Relaxed structures: In2GaAlS6

Hydrostatic pressure was applied to In2GaAlS6. The atoms and the lattice relaxed at each pressure.

In2GaAlS6 (P-6m2), at 0.5 GPa, relaxed in PBEsol (VASP):
{"group": "P-6m2", "cell": {"a": 3.94, "c": 15.271}, "sites": [["Al", "1b", 0, 0, 0.5], ["Ga", "1c", "1/3", "2/3", 0], ["In", "2i", "2/3", "1/3", 0.2516], ["S", "1e", "2/3", "1/3", 0], ["S", "1f", "2/3", "1/3", 0.5], ["S", "2g", 0, 0, 0.3407], ["S", "2h", "1/3", "2/3", 0.1633]]}

In2GaAlS6 (P-6m2), at 1 GPa, relaxed in PBEsol (VASP):
{"group": "P-6m2", "cell": {"a": 3.932, "c": 15.241}, "sites": [["Al", "1b", 0, 0, 0.5], ["Ga", "1c", "1/3", "2/3", 0], ["In", "2i", "2/3", "1/3", 0.2516], ["S", "1e", "2/3", "1/3", 0], ["S", "1f", "2/3", "1/3", 0.5], ["S", "2g", 0, 0, 0.3407], ["S", "2h", "1/3", "2/3", 0.1632]]}

In2GaAlS6 (P-6m2), at 2 GPa, relaxed in PBEsol (VASP):
{"group": "P-6m2", "cell": {"a": 3.917, "c": 15.188}, "sites": [["Al", "1b", 0, 0, 0.5], ["Ga", "1c", "1/3", "2/3", 0], ["In", "2i", "2/3", "1/3", 0.2516], ["S", "1e", "2/3", "1/3", 0], ["S", "1f", "2/3", "1/3", 0.5], ["S", "2g", 0, 0, 0.3408], ["S", "2h", "1/3", "2/3", 0.1631]]}
